Relaxed structures: MgZnO2

Shear strain was applied to MgZnO2 between [1-100] and [11-20]. The strain is the decrease of the right angle between them, in hundredths of a radian. Only the atoms relaxed in the strained cells.

MgZnO2 (P3m1), +1.5% shear strain between [1-100] and [11-20], relaxed in PBE:
4
Lattice="2.8688 1.6706 0 -2.8441 1.6278 0 0 0 5.2035" pbc="T T T"
Zn 0.964 1.652 0.005
O 0.965 1.648 2.009
Mg 0 0.004 2.57
O 0 0.009 4.577

MgZnO2 (P3m1), +3% shear strain between [1-100] and [11-20], relaxed in PBE:
4
Lattice="2.8812 1.692 0 -2.8317 1.6063 0 0 0 5.2035" pbc="T T T"
Zn 0.977 1.654 0.005
O 0.977 1.647 2.009
Mg 0 0.008 2.57
O 0 0.018 4.577

MgZnO2 (P3m1), +4.5% shear strain between [1-100] and [11-20], relaxed in PBE:
4
Lattice="2.8936 1.7135 0 -2.8194 1.5849 0 0 0 5.2035" pbc="T T T"
Zn 0.989 1.656 0.005
O 0.99 1.645 2.01
Mg 0 0.012 2.57
O -0.001 0.027 4.577
